Relaxed structures: Pb2CdS2Se

One point defect at a time was put into Pb2CdS2Se: S vacancy; Se vacancy; Pb interstitial. The perfect cell has 24 atoms. Its lattice was held, and the atoms relaxed.

A neutral S vacancy in Pb2CdS2Se (P-3m1), 24-atom cell, relaxed in PBEsol (Quantum ESPRESSO):
{"group": "P3m1", "cell": {"a": 8.204, "c": 10.036}, "sites": [["Cd", "1c", "2/3", "1/3", 0.5057], ["Cd", "3d", 0.1776, 0.3553, 0.4928], ["Pb", "1a", 0, 0, 0.1946], ["Pb", "1b", "1/3", "2/3", 0.8228], ["Pb", "3d", 0.3109, 0.1555, 0.8067], ["Pb", "3d", 0.5063, 0.0127, 0.177], ["S", "1b", "1/3", "2/3", 0.3443], ["S", "3d", 0.0046, 0.5023, 0.6465], ["S", "3d", 0.3262, 0.1631, 0.3747], ["Se", "1c", "2/3", "1/3", 0.9816], ["Se", "3d", 0.1652, 0.3304, 0.0059]]}

A neutral Se vacancy in Pb2CdS2Se (P-3m1), 24-atom cell, relaxed in PBEsol (Quantum ESPRESSO):
{"group": "P-3m1", "cell": {"a": 8.204, "c": 10.036}, "sites": [["Cd", "1b", 0, 0, 0.5], ["Cd", "3f", 0, 0.5, 0.5], ["Pb", "2d", "1/3", "2/3", 0.1859], ["Pb", "6i", 0.1597, 0.3194, 0.8211], ["S", "2d", "1/3", "2/3", 0.6483], ["S", "6i", 0.1663, 0.3325, 0.3587], ["Se", "3e", 0, 0.5, 0]]}

A neutral Pb interstitial in Pb2CdS2Se (P-3m1), 24-atom cell, relaxed in PBEsol (Quantum ESPRESSO):
{"group": "P3m1", "cell": {"a": 8.204, "c": 10.036}, "sites": [["Cd", "1b", "1/3", "2/3", 0.2743], ["Cd", "3d", 0.3348, 0.1674, 0.5153], ["Pb", "1a", 0, 0, 0.8438], ["Pb", "1b", "1/3", "2/3", 0.5651], ["Pb", "1c", "2/3", "1/3", 0.2124], ["Pb", "3d", 0.1407, 0.2813, 0.178], ["Pb", "3d", 0.5005, 0.0011, 0.8237], ["S", "1a", 0, 0, 0.3859], ["S", "1c", "2/3", "1/3", 0.6515], ["S", "3d", 0.15, 0.2999, 0.6662], ["S", "3d", 0.5048, 0.0096, 0.3781], ["Se", "1b", "1/3", "2/3", 0.9986], ["Se", "3d", 0.3581, 0.179, 0.0083]]}
